Relaxed structures: NbSiAs

In NbSiAs, one Si atom in 8 was replaced by Al or Ge. All runs used one cell of 24 atoms, in which the atoms and the lattice relaxed.

Al substituting for Si in NbSiAs (P4/nmm), 1 in 8, relaxed in PBEsol (Quantum ESPRESSO):
{"group": "I-4m2", "cell": {"a": 6.968, "c": 15.805}, "sites": [["Al", "2a", 0, 0, 0], ["As", "8i", 0, 0.2485, 0.8069], ["As", "8i", 0, 0.2488, 0.3052], ["Nb", "8i", 0, 0.2498, 0.6274], ["Nb", "8i", 0, 0.2547, 0.1285], ["Si", "2b", 0, 0, 0.5], ["Si", "4f", 0, 0.5, 0.0001], ["Si", "8g", 0.2492, 0.2492, 0.5]]}

Ge substituting for Si in NbSiAs (P4/nmm), 1 in 8, relaxed in PBEsol (Quantum ESPRESSO):
{"group": "I-4m2", "cell": {"a": 6.969, "c": 15.771}, "sites": [["As", "8i", 0, 0.2497, 0.8058], ["As", "8i", 0, 0.2499, 0.3053], ["Ge", "2a", 0, 0, 0], ["Nb", "8i", 0, 0.2499, 0.6273], ["Nb", "8i", 0, 0.252, 0.1277], ["Si", "2b", 0, 0, 0.5], ["Si", "4f", 0, 0.5, 0.0001], ["Si", "8g", 0.2473, 0.2473, 0.5]]}
